Relaxed structures: Ag5In2Sn

The amount of Zn in Ag5In2Sn was varied, by putting it in place of one In atom in cells of 32 and 16 atoms. In each cell the atoms and the lattice relaxed.

Ag5In2Sn (Pmmm), relaxed in r2SCAN+SOC:
{"group": "Pmmm", "cell": {"a": 4.213, "b": 4.299, "c": 8.672}, "sites": [["Ag", "1d", 0.5, 0, 0.5], ["Ag", "1e", 0, 0.5, 0], ["Ag", "1g", 0, 0.5, 0.5], ["Ag", "2t", 0.5, 0.5, 0.2599], ["In", "2q", 0, 0, 0.2645], ["Sn", "1b", 0.5, 0, 0]]}

Ag5In2Sn (Pmmm), relaxed in HSE06:
{"group": "Pmmm", "cell": {"a": 4.226, "b": 4.335, "c": 8.72}, "sites": [["Ag", "1d", 0.5, 0, 0.5], ["Ag", "1e", 0, 0.5, 0], ["Ag", "1g", 0, 0.5, 0.5], ["Ag", "2t", 0.5, 0.5, 0.2574], ["In", "2q", 0, 0, 0.2639], ["Sn", "1b", 0.5, 0, 0]]}

Zn substituting for In in Ag5In2Sn (Pmmm), 12.5% Zn, relaxed in r2SCAN:
{"group": "Fmm2", "cell": {"a": 8.499, "b": 16.591, "c": 17.594}, "sites": [["Ag", "8b", 0.25, 0.25, 0.249], ["Ag", "8b", 0.25, 0.25, 0.4998], ["Ag", "8c", 0, 0.1235, 0.748], ["Ag", "8c", 0, 0.1248, 0.2494], ["Ag", "8d", 0.2455, 0, 0.7482], ["Ag", "8d", 0.2484, 0, 0.5014], ["Ag", "16e", 0.2422, 0.1211, 0.6292], ["Ag", "16e", 0.2498, 0.1249, 0.3699], ["In", "4a", 0, 0, 0.1328], ["In", "4a", 0, 0, 0.3663], ["In", "4a", 0, 0, 0.8671], ["In", "8c", 0, 0.2477, 0.1325], ["In", "8c", 0, 0.2493, 0.3679], ["Sn", "8c", 0, 0.1219, 0.5043], ["Sn", "8c", 0, 0.1248, 0.9996], ["Zn", "4a", 0, 0, 0.6374]]}

Zn substituting for In in Ag5In2Sn (Pmmm), 12.5% Zn, relaxed in PBEsol:
{"group": "Fmm2", "cell": {"a": 8.359, "b": 16.476, "c": 17.412}, "sites": [["Ag", "8b", 0.25, 0.25, 0.2491], ["Ag", "8b", 0.25, 0.25, 0.5], ["Ag", "8c", 0, 0.1239, 0.7482], ["Ag", "8c", 0, 0.125, 0.2494], ["Ag", "8d", 0.2456, 0, 0.7483], ["Ag", "8d", 0.2493, 0, 0.5008], ["Ag", "16e", 0.2428, 0.1212, 0.6287], ["Ag", "16e", 0.2498, 0.125, 0.3707], ["In", "4a", 0, 0, 0.1334], ["In", "4a", 0, 0, 0.3654], ["In", "4a", 0, 0, 0.8665], ["In", "8c", 0, 0.2481, 0.1328], ["In", "8c", 0, 0.2493, 0.3674], ["Sn", "8c", 0, 0.1215, 0.504], ["Sn", "8c", 0, 0.1249, 0.9997], ["Zn", "4a", 0, 0, 0.638]]}

Zn substituting for In in Ag5In2Sn (Pmmm), 12.5% Zn, relaxed in r2SCAN+SOC:
{"group": "Fmm2", "cell": {"a": 8.498, "b": 16.581, "c": 17.578}, "sites": [["Ag", "8b", 0.25, 0.25, 0.2489], ["Ag", "8b", 0.25, 0.25, 0.4998], ["Ag", "8c", 0, 0.1235, 0.748], ["Ag", "8c", 0, 0.1248, 0.2494], ["Ag", "8d", 0.2455, 0, 0.7484], ["Ag", "8d", 0.2486, 0, 0.5012], ["Ag", "16e", 0.2423, 0.1211, 0.6292], ["Ag", "16e", 0.2499, 0.125, 0.3699], ["In", "4a", 0, 0, 0.1328], ["In", "4a", 0, 0, 0.3663], ["In", "4a", 0, 0, 0.8672], ["In", "8c", 0, 0.2478, 0.1325], ["In", "8c", 0, 0.2492, 0.3679], ["Sn", "8c", 0, 0.1217, 0.5043], ["Sn", "8c", 0, 0.1249, 0.9996], ["Zn", "4a", 0, 0, 0.6375]]}

Zn substituting for In in Ag5In2Sn (Pmmm), 12.5% Zn, relaxed in HSE06:
{"group": "Fmm2", "cell": {"a": 8.546, "b": 16.653, "c": 17.719}, "sites": [["Ag", "8b", 0.25, 0.25, 0.2507], ["Ag", "8b", 0.25, 0.25, 0.4999], ["Ag", "8c", 0, 0.1236, 0.2518], ["Ag", "8c", 0, 0.125, 0.7506], ["Ag", "8d", 0.246, 0, 0.2517], ["Ag", "8d", 0.2486, 0, 0.499], ["Ag", "16e", 0.2432, 0.1216, 0.3718], ["Ag", "16e", 0.2497, 0.1249, 0.6288], ["In", "4a", 0, 0, 0.1329], ["In", "4a", 0, 0, 0.6338], ["In", "4a", 0, 0, 0.8673], ["In", "8c", 0, 0.2482, 0.8675], ["In", "8c", 0, 0.2495, 0.6319], ["Sn", "8c", 0, 0.1223, 0.4965], ["Sn", "8c", 0, 0.1248, 0.0002], ["Zn", "4a", 0, 0, 0.3636]]}

Zn substituting for In in Ag5In2Sn (Pmmm), 25% Zn, relaxed in r2SCAN:
16
Lattice="4.2484 4.2502 0 -4.2484 4.2502 0 0 -4.2502 8.4538" pbc="T T T"
In 0 0 2.139
Ag -2.124 2.125 2.207
Ag 2.124 2.125 2.207
In 0 4.25 2.299
Ag 0 -2.064 4.273
Ag -2.056 0 4.283
Ag 2.056 0 4.283
Ag 0 2.064 4.273
Zn 0 0 6.216
In 0 4.25 6.216
Ag -2.124 2.125 6.273
Ag 2.124 2.125 6.273
Sn 0 -2.032 8.386
Ag -2.142 0 8.412
Ag 2.142 0 8.412
Sn 0 2.032 8.386

Zn substituting for In in Ag5In2Sn (Pmmm), 25% Zn, relaxed in PBEsol:
16
Lattice="4.1714 4.1954 0 -4.1714 4.1954 0 0 -4.1954 8.4339" pbc="T T T"
In 0 0 2.158
Ag -2.086 2.098 2.191
Ag 2.086 2.098 2.191
In 0 4.195 2.303
Ag 0 -2.048 4.26
Ag -2.027 0 4.27
Ag 2.027 0 4.27
Ag 0 2.048 4.26
Zn 0 0 6.172
In 0 4.195 6.196
Ag -2.086 2.098 6.264
Ag 2.086 2.098 6.264
Sn 0 -1.994 8.365
Ag -2.125 0 8.404
Ag 2.125 0 8.404
Sn 0 1.994 8.365

Zn substituting for In in Ag5In2Sn (Pmmm), 25% Zn, relaxed in r2SCAN+SOC:
16
Lattice="4.2487 4.2388 0 -4.2487 4.2388 0 0 -4.2388 8.4593" pbc="T T T"
In 0 0 2.143
Ag -2.124 2.119 2.207
Ag 2.124 2.119 2.207
In 0 4.239 2.3
Ag 0 -2.058 4.276
Ag -2.059 0 4.285
Ag 2.059 0 4.285
Ag 0 2.058 4.276
Zn 0 0 6.216
In 0 4.239 6.22
Ag -2.124 2.119 6.279
Ag 2.124 2.119 6.279
Sn 0 -2.027 8.391
Ag -2.144 0 8.421
Ag 2.144 0 8.421
Sn 0 2.027 8.391

Zn substituting for In in Ag5In2Sn (Pmmm), 25% Zn, relaxed in HSE06:
16
Lattice="4.2709 4.2699 0 -4.2709 4.2699 0 0 -4.2699 8.5145" pbc="T T T"
In 0 0 2.159
Ag -2.135 2.135 2.201
Ag 2.135 2.135 2.201
In 0 4.27 2.295
Ag 0 -2.081 4.298
Ag -2.077 0 4.307
Ag 2.077 0 4.307
Ag 0 2.081 4.298
Zn 0 0 6.274
Ag -2.135 2.135 6.331
Ag 2.135 2.135 6.331
In 0 4.27 6.271
Sn 0 -2.054 8.456
Ag -2.152 0 8.481
Ag 2.152 0 8.481
Sn 0 2.054 8.456
